Relaxed structures: Mg5NbO6

In Mg5NbO6, a fraction x of the Mg atoms was replaced by Ca. Every composition used one cell of 12 atoms with 5 of these sites, and the atoms and the lattice relaxed.

Mg5NbO6 (C2/m), relaxed in PBEsol (Quantum ESPRESSO):
{"group": "C2/m", "cell": {"a": 5.25, "b": 9.104, "c": 5.224, "beta": 109.72}, "sites": [["Mg", "2a", 0, 0, 0], ["Mg", "4g", 0, 0.3344, 0], ["Mg", "4h", 0, 0.1667, 0.5], ["Nb", "2d", 0, 0.5, 0.5], ["O", "4i", 0.239, 0, 0.7602], ["O", "8j", 0.2408, 0.1745, 0.2458]]}

CaMg4NbO6 (C2/m), relaxed in PBEsol (Quantum ESPRESSO):
{"group": "C2/m", "cell": {"a": 5.325, "b": 9.427, "c": 5.343, "beta": 111.3}, "sites": [["Ca", "2a", 0, 0, 0], ["Mg", "4g", 0, 0.3304, 0], ["Mg", "4h", 0, 0.1658, 0.5], ["Nb", "2d", 0, 0.5, 0.5], ["O", "4i", 0.2397, 0.5, 0.2563], ["O", "8j", 0.2353, 0.3157, 0.745]]}

Ca3Mg2NbO6 (C2), relaxed in PBEsol (Quantum ESPRESSO):
{"group": "C2", "cell": {"a": 5.535, "b": 9.727, "c": 5.462, "beta": 109.01}, "sites": [["Ca", "2a", 0, 0.0011, 0], ["Ca", "2a", 0, 0.3332, 0], ["Ca", "2b", 0, 0.168, 0.5], ["Mg", "2a", 0, 0.6712, 0], ["Mg", "2b", 0, 0.8273, 0.5], ["Nb", "2b", 0, 0.4983, 0.5], ["O", "4c", 0.2131, 0.6696, 0.7453], ["O", "4c", 0.2299, 0.8301, 0.2609], ["O", "4c", 0.2376, 0.5008, 0.258]]}

Ca4MgNbO6 (C2/m), relaxed in PBEsol (Quantum ESPRESSO):
{"group": "C2/m", "cell": {"a": 5.673, "b": 9.638, "c": 5.677, "beta": 109.69}, "sites": [["Ca", "4g", 0, 0.3326, 0], ["Ca", "4h", 0, 0.17, 0.5], ["Mg", "2a", 0, 0, 0], ["Nb", "2d", 0, 0.5, 0.5], ["O", "4i", 0.2431, 0.5, 0.2577], ["O", "8j", 0.2401, 0.1479, 0.241]]}
